Relaxed structures: MnCoSb4

Films of MnCoSb4 with (110) faces were cut to different thicknesses. Each has the bulk's composition, and bare surfaces. Indices refer to the conventional cell of the ordered crystal (P2/m). The in-plane lattice was held at the bulk's, and all atoms relaxed.

The (110) surface of MnCoSb4 (P2/m), 5.7 Å film, spin-polarized, relaxed in PBEsol:
12
Lattice="6.469 0.0006 0 -0.005 6.5727 0 0 0 17.0031" pbc="T T F"
Sb 4.307 2.973 6.707
Sb 5.541 6.339 6.879
Sb 1.121 4.299 7.247
Co 3.416 5.172 7.355
Sb 2.362 0.898 7.456
Mn 0.03 2.051 7.629
Mn 6.44 2.9 9.374
Sb 4.107 4.053 9.547
Co 3.048 6.353 9.648
Sb 5.349 0.653 9.756
Sb 0.924 5.185 10.124
Sb 2.162 1.978 10.296

The (110) surface of MnCoSb4 (P2/m), 8.6 Å film, spin-polarized, relaxed in PBEsol:
18
Lattice="6.469 0.0006 0 -0.005 6.5727 0 0 0 19.8531" pbc="T T F"
Sb 4.204 3.036 6.579
Sb 5.503 6.273 6.69
Mn 0.018 2.016 7.391
Co 3.359 5.234 7.391
Sb 2.439 0.934 7.532
Sb 1.018 4.338 7.467
Sb 5.467 0.956 9.524
Sb 4.175 4.29 9.462
Co 3.237 0.014 9.927
Mn 0 3.301 9.927
Sb 1.003 5.646 10.33
Sb 2.295 2.312 10.391
Sb 4.031 5.667 12.321
Sb 5.452 2.264 12.386
Co 3.11 1.367 12.462
Mn 6.451 4.586 12.462
Sb 0.967 0.329 13.163
Sb 2.266 3.565 13.275

The (110) surface of MnCoSb4 (P2/m), 11.4 Å film, spin-polarized, relaxed in PBEsol:
24
Lattice="6.469 0.0006 0 -0.005 6.5727 0 0 0 22.7031" pbc="T T F"
Sb 4.127 2.805 6.534
Sb 5.451 5.986 6.651
Mn 6.459 1.751 7.077
Co 3.3 4.991 7.323
Sb 2.369 0.695 7.478
Sb 0.964 4.071 7.54
Sb 5.501 0.918 9.386
Sb 4.16 4.161 9.427
Co 3.229 6.48 9.75
Mn 0.054 3.243 9.954
Sb 0.977 5.599 10.413
Sb 2.38 2.153 10.564
Sb 4.09 6.099 12.139
Sb 5.493 2.653 12.29
Mn 6.416 5.009 12.749
Co 3.241 1.772 12.953
Sb 0.974 0.761 13.317
Sb 2.31 4.091 13.276
Sb 4.106 0.984 15.225
Sb 5.505 4.181 15.163
Co 3.17 3.261 15.38
Mn 0.01 6.501 15.626
Sb 1.019 2.266 16.052
Sb 2.343 5.447 16.169
